Tetragonal LiAgClBr from first principles

The starting structure is that of LiCl (Fm-3m), with 1/2 of the Cl replaced by Br and 1/2 of the Li replaced by Ag in one ordered arrangement.

Method
PBE: plane-wave DFT (GPAW), gave the structure
PBE0@PBE: hybrid DFT (GPAW), at the PBE geometry
MACE-MPA-0: machine-learned potential, relaxed for itself
revTPSS: meta-GGA DFT (VASP), at the PBE geometry

Computing times, on virtual CPUs of a shared server
Method | k-points | One run
PBE (GPAW) | 8×8×5 | 37 s on 2 CPUs
revTPSS (VASP) | 8×8×5 | not given
PBE0@PBE (GPAW) | 4×4×3 | 34 s on 2 CPUs
MACE-MPA-0 | n/a | under 1 s on 1 CPU
One run is the wall time to compute the 4-atom cell from scratch, at fixed geometry with those k-points, plus any analysis of its bands, orbitals and charges, which differs between methods.

A machine-learned potential finds that this structure, once disturbed, distorts and gains at least 5 meV per atom. The PBE0@PBE k-mesh misses a band edge, which was reached by a step of 0.36 eV along the PBE bands. The formation energy's elemental references include the Br2 molecule.

Structure
The crystal is tetragonal (P4/mmm). Its primitive cell in extended XYZ format, in Å:
4
Lattice="0 0 3.9558 -3.9558 0 0 0 -5.6064 0" pbc="T T T"
Li 0 0 0
Cl 0 -2.803 0
Br -1.978 0 1.978
Ag -1.978 -2.803 1.978

Li has 4 Br at 2.80 and 2 Cl at 2.80 Å; Ag has 2 Br at 2.80 and 4 Cl at 2.80 Å.

Properties
Property | Method and value
Band gap (eV) | PBE gives 1.06, PBE0@PBE gives 3.29, revTPSS gives 1.19
Formation energy (eV/atom) | PBE gives −1.042, MACE-MPA-0 gives −1.105
Volume per atom (Å³) | PBE gives 21.93, MACE-MPA-0 gives 22.20
Bulk modulus (GPa) | PBE gives 35, MACE-MPA-0 gives 32
Harmonic-mean electron mass (m_e) | PBE gives 0.279, revTPSS gives 0.281
Harmonic-mean hole mass (m_e) | PBE gives 0.57, revTPSS gives 0.58

In PBE the gap is indirect; the valence edge is mainly Ag d and Br p; the conduction edge is mainly Ag s.

Stability
At 0 K, PBE finds it unstable, with imaginary vibration at the zone centre (down to 143i cm⁻¹).